Relaxed structures: Pd2In3

Biaxial strain was applied to Pd2In3 in the (0001) plane. Positive strain is tensile. The atoms and the rest of the lattice relaxed, so that the only stress is the imposed one.

Pd2In3 (P-3m1), -2.4% biaxial strain in the (0001) plane, relaxed in r2SCAN (VASP):
{"group": "P-3m1", "cell": {"a": 4.451, "c": 5.666}, "sites": [["In", "1a", 0, 0, 0], ["In", "2d", "1/3", "2/3", 0.6443], ["Pd", "2d", "1/3", "2/3", 0.154]]}

Pd2In3 (P-3m1), -2.4% biaxial strain in the (0001) plane, relaxed in PBEsol (VASP):
{"group": "P-3m1", "cell": {"a": 4.42, "c": 5.624}, "sites": [["In", "1a", 0, 0, 0], ["In", "2d", "1/3", "2/3", 0.6436], ["Pd", "2d", "1/3", "2/3", 0.1524]]}

Pd2In3 (P-3m1), -1.2% biaxial strain in the (0001) plane, relaxed in r2SCAN (VASP):
{"group": "P-3m1", "cell": {"a": 4.506, "c": 5.615}, "sites": [["In", "1a", 0, 0, 0], ["In", "2d", "1/3", "2/3", 0.6447], ["Pd", "2d", "1/3", "2/3", 0.1516]]}

Pd2In3 (P-3m1), -1.2% biaxial strain in the (0001) plane, relaxed in PBEsol (VASP):
{"group": "P-3m1", "cell": {"a": 4.475, "c": 5.573}, "sites": [["In", "1a", 0, 0, 0], ["In", "2d", "1/3", "2/3", 0.644], ["Pd", "2d", "1/3", "2/3", 0.15]]}

Pd2In3 (P-3m1), +1.2% biaxial strain in the (0001) plane, relaxed in r2SCAN (VASP):
{"group": "P-3m1", "cell": {"a": 4.615, "c": 5.525}, "sites": [["In", "1a", 0, 0, 0], ["In", "2d", "1/3", "2/3", 0.6448], ["Pd", "2d", "1/3", "2/3", 0.1478]]}

Pd2In3 (P-3m1), +1.2% biaxial strain in the (0001) plane, relaxed in PBEsol (VASP):
{"group": "P-3m1", "cell": {"a": 4.583, "c": 5.483}, "sites": [["In", "1a", 0, 0, 0], ["In", "2d", "1/3", "2/3", 0.6441], ["Pd", "2d", "1/3", "2/3", 0.1464]]}

Pd2In3 (P-3m1), +2.4% biaxial strain in the (0001) plane, relaxed in r2SCAN (VASP):
{"group": "P-3m1", "cell": {"a": 4.67, "c": 5.482}, "sites": [["In", "1a", 0, 0, 0], ["In", "2d", "1/3", "2/3", 0.6445], ["Pd", "2d", "1/3", "2/3", 0.1461]]}

Pd2In3 (P-3m1), +2.4% biaxial strain in the (0001) plane, relaxed in PBEsol (VASP):
{"group": "P-3m1", "cell": {"a": 4.638, "c": 5.441}, "sites": [["In", "1a", 0, 0, 0], ["In", "2d", "1/3", "2/3", 0.6436], ["Pd", "2d", "1/3", "2/3", 0.1444]]}

Pd2In3 (P-3m1), +2.4% biaxial strain in the (0001) plane, other dimensions held, relaxed in r2SCAN (VASP):
{"group": "P-3m1", "cell": {"a": 4.67, "c": 5.569}, "sites": [["In", "1a", 0, 0, 0], ["In", "2d", "1/3", "2/3", 0.645], ["Pd", "2d", "1/3", "2/3", 0.1468]]}

Pd2In3 (P-3m1), +2.4% biaxial strain in the (0001) plane, other dimensions held, relaxed in PBEsol (VASP):
{"group": "P-3m1", "cell": {"a": 4.638, "c": 5.527}, "sites": [["In", "1a", 0, 0, 0], ["In", "2d", "1/3", "2/3", 0.6442], ["Pd", "2d", "1/3", "2/3", 0.145]]}
